Relaxed structures: Zn3S2Se

Biaxial strain was applied to Zn3S2Se in the (010) plane. Positive strain is tensile. Indices refer to the conventional cell of the ordered crystal (Imm2). On the cubic axes of the simpler crystal in which S and Se aren't told apart, (010) is of the type {110}. The atoms and the rest of the lattice relaxed, so that the only stress is the imposed one.

Zn3S2Se (Imm2), relaxed in PBEsol (VASP):
{"group": "Imm2", "cell": {"a": 3.854, "b": 11.566, "c": 5.448}, "sites": [["S", "4d", 0, 0.3321, 0.7492], ["Se", "2a", 0, 0, 0.7519], ["Zn", "2b", 0, 0.5, 0.9831], ["Zn", "4d", 0, 0.1727, 0.0083]]}

Zn3S2Se (Imm2), relaxed in revPBE (SIESTA):
{"group": "Imm2", "cell": {"a": 3.949, "b": 11.854, "c": 5.587}, "sites": [["S", "4d", 0, 0.3321, 0.2512], ["Se", "2a", 0, 0, 0.2472], ["Zn", "2b", 0, 0.5, 0.0186], ["Zn", "4d", 0, 0.174, 0.9909]]}

Zn3S2Se (Imm2), -1% biaxial strain in the (010) plane, relaxed in PBEsol (VASP):
{"group": "Imm2", "cell": {"a": 3.816, "b": 11.657, "c": 5.394}, "sites": [["S", "4d", 0, 0.3321, 0.7508], ["Se", "2a", 0, 0, 0.7538], ["Zn", "2b", 0, 0.5, 0.9812], ["Zn", "4d", 0, 0.1727, 0.0067]]}

Zn3S2Se (Imm2), -1% biaxial strain in the (010) plane, relaxed in revPBE (SIESTA):
{"group": "Imm2", "cell": {"a": 3.909, "b": 11.957, "c": 5.531}, "sites": [["S", "4d", 0, 0.332, 0.2494], ["Se", "2a", 0, 0, 0.2456], ["Zn", "2b", 0, 0.5, 0.0214], ["Zn", "4d", 0, 0.1739, 0.9921]]}

Zn3S2Se (Imm2), -2% biaxial strain in the (010) plane, relaxed in PBEsol (VASP):
{"group": "Imm2", "cell": {"a": 3.777, "b": 11.755, "c": 5.339}, "sites": [["S", "4d", 0, 0.3322, 0.7526], ["Se", "2a", 0, 0, 0.7558], ["Zn", "2b", 0, 0.5, 0.9793], ["Zn", "4d", 0, 0.1727, 0.0048]]}

Zn3S2Se (Imm2), -2% biaxial strain in the (010) plane, relaxed in revPBE (SIESTA):
{"group": "Imm2", "cell": {"a": 3.87, "b": 12.053, "c": 5.475}, "sites": [["S", "4d", 0, 0.3322, 0.7524], ["Se", "2a", 0, 0, 0.7563], ["Zn", "2b", 0, 0.5, 0.9773], ["Zn", "4d", 0, 0.1736, 0.0058]]}

Zn3S2Se (Imm2), -3% biaxial strain in the (010) plane, relaxed in PBEsol (VASP):
{"group": "Imm2", "cell": {"a": 3.739, "b": 11.858, "c": 5.285}, "sites": [["S", "4d", 0, 0.3323, 0.7545], ["Se", "2a", 0, 0, 0.7581], ["Zn", "2b", 0, 0.5, 0.9771], ["Zn", "4d", 0, 0.1728, 0.0028]]}

Zn3S2Se (Imm2), -3% biaxial strain in the (010) plane, relaxed in revPBE (SIESTA):
{"group": "Imm2", "cell": {"a": 3.83, "b": 12.164, "c": 5.419}, "sites": [["S", "4d", 0, 0.3325, 0.754], ["Se", "2a", 0, 0, 0.7592], ["Zn", "2b", 0, 0.5, 0.9758], ["Zn", "4d", 0, 0.1741, 0.0035]]}

Zn3S2Se (Imm2), -3% biaxial strain in the (010) plane, other dimensions held, relaxed in PBEsol (VASP):
{"group": "Imm2", "cell": {"a": 3.739, "b": 11.566, "c": 5.285}, "sites": [["S", "4d", 0, 0.3322, 0.7522], ["Se", "2a", 0, 0, 0.7557], ["Zn", "2b", 0, 0.5, 0.9791], ["Zn", "4d", 0, 0.1728, 0.0054]]}

Zn3S2Se (Imm2), -3% biaxial strain in the (010) plane, other dimensions held, relaxed in revPBE (SIESTA):
{"group": "Imm2", "cell": {"a": 3.83, "b": 11.85, "c": 5.419}, "sites": [["S", "4d", 0, 0.3321, 0.7518], ["Se", "2a", 0, 0, 0.7565], ["Zn", "2b", 0, 0.5, 0.9764], ["Zn", "4d", 0, 0.1739, 0.0068]]}
